Relaxed structures: Nb2VCN2

One point defect at a time was put into Nb2VCN2: V vacancy (next to 6 N); V vacancy (next to 3 C and 3 N); N interstitial. The perfect cell has 48 atoms. Its lattice was held, and the atoms relaxed.

Nb2VCN2 (P3m1), relaxed in r2SCAN:
{"group": "P3m1", "cell": {"a": 2.954, "c": 16.123}, "sites": [["C", "1c", "2/3", "1/3", 0.6556], ["C", "1c", "2/3", "1/3", 0.8315], ["N", "1c", "2/3", "1/3", 0.0042], ["N", "1c", "2/3", "1/3", 0.1749], ["N", "1c", "2/3", "1/3", 0.3311], ["N", "1c", "2/3", "1/3", 0.5013], ["Nb", "1a", 0, 0, 0.0886], ["Nb", "1a", 0, 0, 0.4177], ["Nb", "1a", 0, 0, 0.7444], ["Nb", "1b", "1/3", "2/3", 0.9136], ["V", "1b", "1/3", "2/3", 0.2532], ["V", "1b", "1/3", "2/3", 0.5839]]}

Nb2VCN2 (P3m1), relaxed in PBEsol:
{"group": "P3m1", "cell": {"a": 2.938, "c": 15.964}, "sites": [["C", "1c", "2/3", "1/3", 0.6555], ["C", "1c", "2/3", "1/3", 0.8316], ["N", "1c", "2/3", "1/3", 0.0045], ["N", "1c", "2/3", "1/3", 0.1751], ["N", "1c", "2/3", "1/3", 0.3311], ["N", "1c", "2/3", "1/3", 0.5012], ["Nb", "1a", 0, 0, 0.089], ["Nb", "1a", 0, 0, 0.4175], ["Nb", "1a", 0, 0, 0.7442], ["Nb", "1b", "1/3", "2/3", 0.9143], ["V", "1b", "1/3", "2/3", 0.2533], ["V", "1b", "1/3", "2/3", 0.5828]]}

A neutral V vacancy (next to 6 N) in Nb2VCN2 (P3m1), 48-atom cell, spin-polarized, relaxed in r2SCAN:
{"group": "P3m1", "cell": {"a": 5.908, "c": 16.123}, "sites": [["C", "1a", 0, 0, 0.6553], ["C", "1a", 0, 0, 0.8319], ["C", "3d", 0.5002, 0.0004, 0.6549], ["C", "3d", 0.5004, 0.0007, 0.8321], ["N", "1a", 0, 0, 0.0063], ["N", "1a", 0, 0, 0.1762], ["N", "1a", 0, 0, 0.3296], ["N", "1a", 0, 0, 0.4991], ["N", "3d", 0.0042, 0.5021, 0.0051], ["N", "3d", 0.0054, 0.5027, 0.5005], ["N", "3d", 0.5096, 0.0191, 0.1724], ["N", "3d", 0.5097, 0.0194, 0.3336], ["Nb", "1b", "1/3", "2/3", 0.9149], ["Nb", "1c", "2/3", "1/3", 0.0866], ["Nb", "1c", "2/3", "1/3", 0.4201], ["Nb", "1c", "2/3", "1/3", 0.7444], ["Nb", "3d", 0.1669, 0.3338, 0.7445], ["Nb", "3d", 0.1676, 0.3351, 0.0932], ["Nb", "3d", 0.1676, 0.3352, 0.4128], ["Nb", "3d", 0.3314, 0.1657, 0.915], ["V", "1b", "1/3", "2/3", 0.5822], ["V", "3d", 0.3296, 0.1648, 0.5828], ["V", "3d", 0.3508, 0.1754, 0.2533]]}

A neutral V vacancy (next to 6 N) in Nb2VCN2 (P3m1), 48-atom cell, spin-polarized, relaxed in PBEsol:
{"group": "P3m1", "cell": {"a": 5.877, "c": 15.964}, "sites": [["C", "1c", "2/3", "1/3", 0.655], ["C", "1c", "2/3", "1/3", 0.8321], ["C", "3d", 0.1669, 0.3338, 0.6548], ["C", "3d", 0.167, 0.334, 0.8322], ["N", "1c", "2/3", "1/3", 0.0071], ["N", "1c", "2/3", "1/3", 0.1769], ["N", "1c", "2/3", "1/3", 0.3293], ["N", "1c", "2/3", "1/3", 0.4985], ["N", "3d", 0.1637, 0.3275, 0.5001], ["N", "3d", 0.1642, 0.3284, 0.0057], ["N", "3d", 0.1758, 0.3516, 0.3325], ["N", "3d", 0.1759, 0.3519, 0.1735], ["Nb", "1a", 0, 0, 0.9153], ["Nb", "1b", "1/3", "2/3", 0.0871], ["Nb", "1b", "1/3", "2/3", 0.4194], ["Nb", "1b", "1/3", "2/3", 0.7442], ["Nb", "3d", 0.3311, 0.1656, 0.4126], ["Nb", "3d", 0.3313, 0.1656, 0.0936], ["Nb", "3d", 0.3329, 0.1665, 0.7442], ["Nb", "3d", 0.5007, 0.0013, 0.9157], ["V", "1a", 0, 0, 0.5814], ["V", "3d", 0.0152, 0.5076, 0.2536], ["V", "3d", 0.5012, 0.0025, 0.5818]]}

A neutral V vacancy (next to 3 C and 3 N) in Nb2VCN2 (P3m1), 48-atom cell, relaxed in r2SCAN:
{"group": "P3m1", "cell": {"a": 5.908, "c": 16.123}, "sites": [["C", "1c", "2/3", "1/3", 0.6542], ["C", "1c", "2/3", "1/3", 0.83], ["C", "3d", 0.1649, 0.3297, 0.8305], ["C", "3d", 0.1719, 0.3438, 0.6564], ["N", "1c", "2/3", "1/3", 0.0032], ["N", "1c", "2/3", "1/3", 0.1758], ["N", "1c", "2/3", "1/3", 0.3329], ["N", "1c", "2/3", "1/3", 0.5042], ["N", "3d", 0.1644, 0.3288, 0.3314], ["N", "3d", 0.1667, 0.3334, 0.1753], ["N", "3d", 0.1667, 0.3334, 0.0035], ["N", "3d", 0.1754, 0.3508, 0.4982], ["Nb", "1a", 0, 0, 0.9121], ["Nb", "1b", "1/3", "2/3", 0.0887], ["Nb", "1b", "1/3", "2/3", 0.416], ["Nb", "1b", "1/3", "2/3", 0.7476], ["Nb", "3d", 0.3306, 0.1653, 0.7408], ["Nb", "3d", 0.3307, 0.1653, 0.4222], ["Nb", "3d", 0.3332, 0.1666, 0.0884], ["Nb", "3d", 0.5005, 0.0009, 0.9123], ["V", "1a", 0, 0, 0.254], ["V", "3d", 0.018, 0.509, 0.5859], ["V", "3d", 0.501, 0.0021, 0.2544]]}

A neutral V vacancy (next to 3 C and 3 N) in Nb2VCN2 (P3m1), 48-atom cell, relaxed in PBEsol:
{"group": "P3m1", "cell": {"a": 5.877, "c": 15.964}, "sites": [["C", "1c", "2/3", "1/3", 0.6538], ["C", "1c", "2/3", "1/3", 0.8299], ["C", "3d", 0.1649, 0.3298, 0.8304], ["C", "3d", 0.1709, 0.3419, 0.6559], ["N", "1c", "2/3", "1/3", 0.0036], ["N", "1c", "2/3", "1/3", 0.1758], ["N", "1c", "2/3", "1/3", 0.3332], ["N", "1c", "2/3", "1/3", 0.5041], ["N", "3d", 0.1643, 0.3286, 0.3315], ["N", "3d", 0.1667, 0.3333, 0.0038], ["N", "3d", 0.1667, 0.3334, 0.1755], ["N", "3d", 0.1742, 0.3484, 0.4987], ["Nb", "1a", 0, 0, 0.9129], ["Nb", "1b", "1/3", "2/3", 0.089], ["Nb", "1b", "1/3", "2/3", 0.4163], ["Nb", "1b", "1/3", "2/3", 0.7464], ["Nb", "3d", 0.3309, 0.1655, 0.4219], ["Nb", "3d", 0.3312, 0.1656, 0.7406], ["Nb", "3d", 0.3332, 0.1666, 0.0888], ["Nb", "3d", 0.5004, 0.0007, 0.9129], ["V", "1a", 0, 0, 0.2539], ["V", "3d", 0.0155, 0.5078, 0.5848], ["V", "3d", 0.5009, 0.0018, 0.2546]]}

A neutral N interstitial in Nb2VCN2 (P3m1), 48-atom cell, relaxed in r2SCAN:
49
Lattice="5.9082 0 0 -2.9541 5.1166 0 0 0 16.123" pbc="T T T"
N 0.061 1.705 0.027
N 3.019 1.705 0.031
N -1.414 4.26 0.031
N 1.54 4.262 0.032
Nb 1.549 0.846 1.37
Nb 4.499 0.842 1.388
Nb 0.074 3.41 1.388
Nb 3.027 3.404 1.394
N 0.049 1.712 2.745
N 3.04 1.685 2.771
N -1.386 4.252 2.771
N 1.551 4.256 2.771
V 0.215 0.096 3.957
V 1.532 2.376 3.957
V -1.46 2.583 4.086
V 0.078 5.107 4.055
N 1.17 3.718 5.246
N 1.827 4.855 5.246
N 0.004 1.738 5.331
N 2.968 1.738 5.324
N -1.468 4.288 5.324
Nb 1.472 0.891 6.708
Nb 2.907 3.473 6.718
Nb 4.404 0.991 6.801
Nb -0.103 3.417 6.801
N 0.009 1.735 8.111
N 2.895 1.776 8.086
N -1.538 4.332 8.086
N 1.453 4.312 8.056
V -0.006 0.035 9.403
V 2.946 0.04 9.411
V -1.488 2.6 9.441
V 1.474 2.599 9.403
C 0.014 1.733 10.566
C 2.968 1.731 10.564
C -1.462 4.291 10.564
C 1.49 4.291 10.554
Nb 1.508 0.87 11.983
Nb 4.461 0.868 11.989
Nb 0.032 3.43 11.989
Nb 2.984 3.428 11.985
C 0.041 1.716 13.382
C 2.997 1.715 13.383
C -1.434 4.274 13.383
C 1.519 4.275 13.384
Nb 0.051 0.005 14.697
Nb 3.004 0.006 14.7
Nb -1.426 2.564 14.699
Nb 1.528 2.564 14.697

A neutral N interstitial in Nb2VCN2 (P3m1), 48-atom cell, relaxed in PBEsol:
49
Lattice="5.8767 0 0 -2.9383 5.0894 0 0 0 15.9644" pbc="T T T"
N 0.061 1.696 0.03
N 3.003 1.697 0.034
N -1.407 4.237 0.034
N 1.533 4.239 0.036
Nb 1.542 0.841 1.359
Nb 4.477 0.836 1.377
Nb 0.075 3.391 1.377
Nb 3.013 3.384 1.386
N 0.046 1.704 2.715
N 3.03 1.672 2.742
N -1.372 4.226 2.742
N 1.546 4.231 2.753
V 0.215 0.095 3.91
V 1.524 2.363 3.91
V -1.444 2.565 4.047
V 0.08 5.078 4.024
N 1.164 3.694 5.197
N 1.821 4.831 5.197
N 0.003 1.729 5.276
N 2.955 1.724 5.27
N -1.455 4.265 5.27
Nb 1.462 0.887 6.636
Nb 2.887 3.457 6.647
Nb 4.381 0.988 6.741
Nb -0.105 3.398 6.741
N 0.014 1.723 8.035
N 2.878 1.768 8.009
N -1.532 4.309 8.009
N 1.446 4.289 7.98
V -0.008 0.034 9.296
V 2.929 0.04 9.299
V -1.482 2.587 9.332
V 1.466 2.587 9.296
C 0.011 1.725 10.461
C 2.951 1.723 10.459
C -1.456 4.269 10.459
C 1.48 4.27 10.451
Nb 1.497 0.867 11.861
Nb 4.435 0.865 11.867
Nb 0.029 3.413 11.867
Nb 2.966 3.411 11.864
C 0.039 1.708 13.251
C 2.978 1.707 13.252
C -1.429 4.253 13.252
C 1.508 4.253 13.253
Nb 0.049 0.006 14.563
Nb 2.986 0.007 14.566
Nb -1.42 2.551 14.565
Nb 1.518 2.552 14.563
